Relaxed structures: Cu2HgGeS2Se2

In Cu2HgGeS2Se2, one Hg atom in 4 was replaced by Zn or In. All runs used one cell of 32 atoms, in which the atoms and the lattice relaxed.

Cu2HgGeS2Se2 (Fmm2), relaxed in r2SCAN+rVV10:
{"group": "Fmm2", "cell": {"a": 7.929, "b": 7.978, "c": 10.724}, "sites": [["Cu", "8b", 0.25, 0.25, 0.4988], ["Ge", "4a", 0, 0, 0.2678], ["Hg", "4a", 0, 0, 0.7665], ["S", "8d", 0.2247, 0, 0.3985], ["Se", "8c", 0, 0.2294, 0.1262]]}

Zn substituting for Hg in Cu2HgGeS2Se2 (Fmm2), 1 in 4, relaxed in r2SCAN:
{"group": "Imm2", "cell": {"a": 7.932, "b": 15.744, "c": 10.843}, "sites": [["Cu", "8e", 0.2452, 0.1233, 0.5043], ["Cu", "8e", 0.2497, 0.1235, 0.9982], ["Ge", "2a", 0, 0, 0.2314], ["Ge", "2b", 0, 0.5, 0.2314], ["Ge", "4d", 0, 0.249, 0.7346], ["Hg", "2b", 0, 0.5, 0.7296], ["Hg", "4d", 0, 0.25, 0.2325], ["S", "4d", 0, 0.1124, 0.1011], ["S", "4d", 0, 0.1285, 0.6141], ["S", "4d", 0, 0.3601, 0.5992], ["S", "4d", 0, 0.3877, 0.1013], ["Se", "4c", 0.2304, 0, 0.3715], ["Se", "4c", 0.2419, 0.5, 0.3646], ["Se", "8e", 0.2309, 0.2513, 0.8752], ["Zn", "2a", 0, 0, 0.7341]]}

Zn substituting for Hg in Cu2HgGeS2Se2 (Fmm2), 1 in 4, relaxed in PBEsol:
{"group": "Imm2", "cell": {"a": 7.872, "b": 15.635, "c": 10.776}, "sites": [["Cu", "8e", 0.2453, 0.1235, 0.5045], ["Cu", "8e", 0.2495, 0.1235, 0.9981], ["Ge", "2a", 0, 0, 0.2322], ["Ge", "2b", 0, 0.5, 0.2319], ["Ge", "4d", 0, 0.2494, 0.735], ["Hg", "2b", 0, 0.5, 0.7284], ["Hg", "4d", 0, 0.2499, 0.2313], ["S", "4d", 0, 0.1135, 0.0996], ["S", "4d", 0, 0.1279, 0.6124], ["S", "4d", 0, 0.3618, 0.5974], ["S", "4d", 0, 0.3865, 0.0998], ["Se", "4c", 0.2329, 0, 0.3737], ["Se", "4c", 0.2443, 0.5, 0.3664], ["Se", "8e", 0.2334, 0.2513, 0.877], ["Zn", "2a", 0, 0, 0.7333]]}

Zn substituting for Hg in Cu2HgGeS2Se2 (Fmm2), 1 in 4, relaxed in r2SCAN+rVV10:
{"group": "Imm2", "cell": {"a": 7.9, "b": 15.664, "c": 10.784}, "sites": [["Cu", "8e", 0.2448, 0.1234, 0.5045], ["Cu", "8e", 0.2497, 0.1234, 0.9983], ["Ge", "2a", 0, 0, 0.2319], ["Ge", "2b", 0, 0.5, 0.2316], ["Ge", "4d", 0, 0.2491, 0.735], ["Hg", "2b", 0, 0.5, 0.7286], ["Hg", "4d", 0, 0.2501, 0.2317], ["S", "4d", 0, 0.1125, 0.1008], ["S", "4d", 0, 0.1284, 0.6142], ["S", "4d", 0, 0.3602, 0.5988], ["S", "4d", 0, 0.3876, 0.1007], ["Se", "4c", 0.231, 0, 0.3718], ["Se", "4c", 0.2422, 0.5, 0.3649], ["Se", "8e", 0.2316, 0.2513, 0.8755], ["Zn", "2a", 0, 0, 0.7342]]}

Zn substituting for Hg in Cu2HgGeS2Se2 (Fmm2), 1 in 4, relaxed in HSE06:
{"group": "Imm2", "cell": {"a": 7.966, "b": 15.745, "c": 10.945}, "sites": [["Cu", "8e", 0.2456, 0.1235, 0.5033], ["Cu", "8e", 0.2499, 0.1235, 0.9979], ["Ge", "2a", 0, 0, 0.2314], ["Ge", "2b", 0, 0.5, 0.2318], ["Ge", "4d", 0, 0.2487, 0.7346], ["Hg", "2b", 0, 0.5, 0.732], ["Hg", "4d", 0, 0.25, 0.2335], ["S", "4d", 0, 0.1122, 0.1043], ["S", "4d", 0, 0.1299, 0.6158], ["S", "4d", 0, 0.3598, 0.6034], ["S", "4d", 0, 0.3878, 0.1045], ["Se", "4c", 0.2293, 0, 0.3686], ["Se", "4c", 0.2397, 0.5, 0.3625], ["Se", "8e", 0.2301, 0.251, 0.8716], ["Zn", "2a", 0, 0, 0.7346]]}

In substituting for Hg in Cu2HgGeS2Se2 (Fmm2), 1 in 4, relaxed in r2SCAN:
{"group": "Imm2", "cell": {"a": 8.025, "b": 16.048, "c": 10.785}, "sites": [["Cu", "8e", 0.2479, 0.1253, 0.0009], ["Cu", "8e", 0.2494, 0.1239, 0.5007], ["Ge", "2a", 0, 0, 0.2331], ["Ge", "2b", 0, 0.5, 0.2279], ["Ge", "4d", 0, 0.2523, 0.7338], ["Hg", "2b", 0, 0.5, 0.7284], ["Hg", "4d", 0, 0.2493, 0.2354], ["In", "2a", 0, 0, 0.7301], ["S", "4d", 0, 0.1121, 0.103], ["S", "4d", 0, 0.1353, 0.6046], ["S", "4d", 0, 0.3626, 0.5994], ["S", "4d", 0, 0.387, 0.1011], ["Se", "4c", 0.2308, 0, 0.3728], ["Se", "4c", 0.2318, 0.5, 0.3726], ["Se", "8e", 0.2304, 0.2506, 0.876]]}

In substituting for Hg in Cu2HgGeS2Se2 (Fmm2), 1 in 4, relaxed in PBEsol:
{"group": "Imm2", "cell": {"a": 7.945, "b": 15.918, "c": 10.751}, "sites": [["Cu", "8e", 0.2479, 0.1252, 0.0005], ["Cu", "8e", 0.2494, 0.124, 0.5008], ["Ge", "2a", 0, 0, 0.2337], ["Ge", "2b", 0, 0.5, 0.2281], ["Ge", "4d", 0, 0.2527, 0.7344], ["Hg", "2b", 0, 0.5, 0.7278], ["Hg", "4d", 0, 0.2493, 0.2334], ["In", "2a", 0, 0, 0.7295], ["S", "4d", 0, 0.1134, 0.1014], ["S", "4d", 0, 0.1349, 0.6027], ["S", "4d", 0, 0.3645, 0.598], ["S", "4d", 0, 0.3855, 0.0998], ["Se", "4c", 0.2331, 0.5, 0.3751], ["Se", "4c", 0.2337, 0, 0.3749], ["Se", "8e", 0.2335, 0.2506, 0.8778]]}

In substituting for Hg in Cu2HgGeS2Se2 (Fmm2), 1 in 4, relaxed in r2SCAN+rVV10:
{"group": "Imm2", "cell": {"a": 8.002, "b": 15.973, "c": 10.705}, "sites": [["Cu", "8e", 0.2479, 0.1252, 0.0011], ["Cu", "8e", 0.2494, 0.124, 0.5009], ["Ge", "2a", 0, 0, 0.2336], ["Ge", "2b", 0, 0.5, 0.2284], ["Ge", "4d", 0, 0.2523, 0.7341], ["Hg", "2b", 0, 0.5, 0.7278], ["Hg", "4d", 0, 0.2495, 0.2345], ["In", "2a", 0, 0, 0.7303], ["S", "4d", 0, 0.1122, 0.1027], ["S", "4d", 0, 0.1357, 0.604], ["S", "4d", 0, 0.3626, 0.5989], ["S", "4d", 0, 0.3869, 0.1007], ["Se", "4c", 0.2314, 0, 0.3732], ["Se", "4c", 0.2317, 0.5, 0.3733], ["Se", "8e", 0.2309, 0.2505, 0.8761]]}
